Orthorhombic Mo2IrCu from first principles

The starting structure is that of MoPt (Pmma), with Pt replaced by equal parts of Ir and Cu in one ordered arrangement.

Method
VASP relaxed the cell in PBEsol, with PBE PAW potentials (Cu, Mo_sv, Ir), a 500 eV cutoff, Gaussian smearing of 0.1 eV. A copy was also relaxed with the machine-learned potential PET-OMAD-S.

Computing times, on virtual CPUs of a shared server
Method | k-points | One run
PBEsol (VASP) | 14×9×8 | 2.7 min on 1 CPU
LAK (VASP) | 14×9×8 | 9.2 min on 2 CPUs
PET-OMAD-S | n/a | under 1 s on 1 CPU
One run is the wall time to compute the 4-atom cell from scratch, at fixed geometry with those k-points, plus any analysis of its bands, orbitals and charges, which differs between methods.

The density of states is a broadened average over interpolated bands, and can be 20% or more from the value at the Fermi level itself. The Fermi velocity is from interpolated bands, which at times puts it 10 to 20% too low.

Structure
The crystal is orthorhombic (Pmm2). Its primitive cell in extended XYZ format, in Å:
4
Lattice="2.705 0 0 0 4.3588 0 0 0 4.7582" pbc="T T T"
Cu 1.352 2.179 3.165
Mo 0 0 3.941
Mo 0 2.179 0.784
Ir 1.352 0 1.626

Stability
At 0 K, PET-OMAD-S finds almost no stiffness against one strain.

Properties
Property | Method and value
Formation energy (eV/atom) | PBEsol gives −0.060, PET-OMAD-S gives −0.053
Volume per atom (Å³) | PBEsol gives 14.03, PET-OMAD-S gives 14.00
Density of states at E_F (states/eV per atom) | PBEsol gives 0.70
Mean Fermi velocity (10⁵ m/s) | PBEsol gives 4.0

It has no band gap in PBEsol, and the states at the Fermi level are mainly Mo d.